Relaxed structures: Ni2Cu7Sn3

In Ni2Cu7Sn3, every Ni atom was replaced by Co, Pd, Ag or Au. Each began in the structure of Ni2Cu7Sn3, and the atoms and the lattice relaxed within its symmetry.

Ni2Cu7Sn3 (P3m1), unstable to distortion according to a learned potential, relaxed in PBEsol (Quantum ESPRESSO):
{"group": "P3m1", "cell": {"a": 4.23, "c": 10.436}, "sites": [["Cu", "1a", 0, 0, 0.1685], ["Cu", "1a", 0, 0, 0.9161], ["Cu", "1b", "1/3", "2/3", 0.2562], ["Cu", "1b", "1/3", "2/3", 0.5017], ["Cu", "1b", "1/3", "2/3", 0.7573], ["Cu", "1c", "2/3", "1/3", 0.5763], ["Cu", "1c", "2/3", "1/3", 0.8291], ["Ni", "1a", 0, 0, 0.4175], ["Ni", "1c", "2/3", "1/3", 0.0768], ["Sn", "1a", 0, 0, 0.6633], ["Sn", "1b", "1/3", "2/3", 0.0089], ["Sn", "1c", "2/3", "1/3", 0.3282]]}

Ag2Cu7Sn3 (P3m1), unstable to distortion according to a learned potential, relaxed in PBEsol (Quantum ESPRESSO):
{"group": "P3m1", "cell": {"a": 4.382, "c": 10.786}, "sites": [["Ag", "1a", 0, 0, 0.4259], ["Ag", "1c", "2/3", "1/3", 0.0794], ["Cu", "1a", 0, 0, 0.1731], ["Cu", "1a", 0, 0, 0.9224], ["Cu", "1b", "1/3", "2/3", 0.2425], ["Cu", "1b", "1/3", "2/3", 0.5104], ["Cu", "1b", "1/3", "2/3", 0.7446], ["Cu", "1c", "2/3", "1/3", 0.5826], ["Cu", "1c", "2/3", "1/3", 0.8228], ["Sn", "1a", 0, 0, 0.6783], ["Sn", "1b", "1/3", "2/3", 0.9866], ["Sn", "1c", "2/3", "1/3", 0.3314]]}

Au2Cu7Sn3 (P3m1), held on the lattice of Ni2Cu7Sn3, relaxed in PBEsol (Quantum ESPRESSO):
{"group": "P3m1", "cell": {"a": 4.23, "c": 10.436}, "sites": [["Au", "1a", 0, 0, 0.4253], ["Au", "1c", "2/3", "1/3", 0.0807], ["Cu", "1a", 0, 0, 0.1718], ["Cu", "1a", 0, 0, 0.9199], ["Cu", "1b", "1/3", "2/3", 0.2406], ["Cu", "1b", "1/3", "2/3", 0.5091], ["Cu", "1b", "1/3", "2/3", 0.7441], ["Cu", "1c", "2/3", "1/3", 0.5872], ["Cu", "1c", "2/3", "1/3", 0.8251], ["Sn", "1a", 0, 0, 0.6786], ["Sn", "1b", "1/3", "2/3", 0.9845], ["Sn", "1c", "2/3", "1/3", 0.333]]}
